Cu2NiF4 (Imma)

The starting structure is that of Li2NiF4 (Imma), with Li replaced by Cu.

Method
VASP relaxed the atoms and the lattice in PBE+U, with PBE PAW potentials (F, Ni_pv, Cu), a 520 eV cutoff, Gaussian smearing of 0.05 eV, U = 6.2 eV on Ni d and 5×5×5 k-points along the computed cell's own vectors. r2SCAN was run once at that geometry, with no U, from the same starting spins. The spins are collinear and spin–orbit coupling is left out, so no moment has an orbital part. An atom's moment is the part within a sphere round it, so the atoms' moments needn't add up to the cell's. In a test, such moments on V to Ni lay typically 0.2 to 0.4 μB from measured ordered moments. In a test, a search of spin orders like the one below ended with antiparallel spins for three in four known antiferromagnets, and with parallel ones for seven in eight ferromagnets.

Computing times, on virtual CPUs of a shared Intel Xeon server
Method | k-points | Work | Runs | Total CPU time
PBE+U (VASP) | 5×5×5 | 1 cell of 14 atoms, relaxed | 9 | 13 h
r2SCAN (VASP) | 5×5×5 | 1 cell of 14 atoms, fixed geometry | 1 | 92 min
A total includes any relaxation, mostly from another method's geometry, and further runs for band edges, spin states, other properties or references, whose cells and meshes can differ.

A machine-learned potential finds that the relaxed structure, once disturbed, distorts and gains about 72 meV per atom or more. The atoms moved far, or the cell changed much in shape, as it relaxed. So its bonds may not be those of the starting structure. In a metal, r2SCAN tends to overstate moments. The PBE+U formation energy is against the pure elements, each relaxed by the same method but with no U on Ni. It includes the fitted corrections of Wang et al. (2021) that the Materials Project uses: −0.462 eV for each F and −2.541 eV for each Ni. In a test on known compounds, such values lay typically 0.05 eV per atom from measured enthalpies, and over 0.18 in one case of ten. It doesn't show whether the crystal is stable against other compounds.

Structure
The crystal is orthorhombic (Imma). Its 14-atom cell in extended XYZ format, in Å:
14
Lattice="-2.835 3.1056 5.0693 2.835 -3.1056 5.0693 2.835 3.1056 -5.0693" pbc="T T T"
F 1.342 1.553 -0.01
F 1.493 -1.553 5.059
F 0 3.103 2.03
F 0 0.002 2.03
F 2.835 3.103 3.04
F 1.342 4.658 0.01
F 2.835 0.002 3.04
F 1.493 1.553 5.079
Ni 0 0 0
Ni 0 3.106 0
Cu 2.835 1.553 -1.556
Cu 1.418 1.553 2.535
Cu -1.418 1.553 2.535
Cu 0 1.553 6.626

Spin moments in μB, in the same order of atoms:
PBE+U: 0.05 0.05 0.03 0.03 0.03 0.05 0.03 0.05 1.83 1.83 0.03 0.06 0.06 0.03
r2SCAN: 0.07 0.07 0.04 0.04 0.04 0.07 0.04 0.07 1.72 1.72 0.04 0.02 0.02 0.04

Results
Property | Method and value
Net spin moment of the 14-atom cell | PBE+U gives 4.16 μB, r2SCAN gives 4.02 μB
Formation energy | PBE+U gives −1.569 eV/atom
Volume | PBE+U gives 12.75 Å³ per atom

In PBE+U the state given has parallel spins, and no gap or one of under 0.1 eV. Its spins started with sizes of 3 μB on Ni and 1 μB on Cu. The crystal was first relaxed from a start with parallel spins, and two other patterns of signs were then tried at that geometry. The first state is the one given. The nearest other had antiparallel spins that cancel, and lay within 1 meV per atom of Ni of it, above or below. So small a difference leaves the true order open. The relaxation kept the symmetry of the atoms and their starting spins. Any distortions of under 0.02 Å were then averaged out.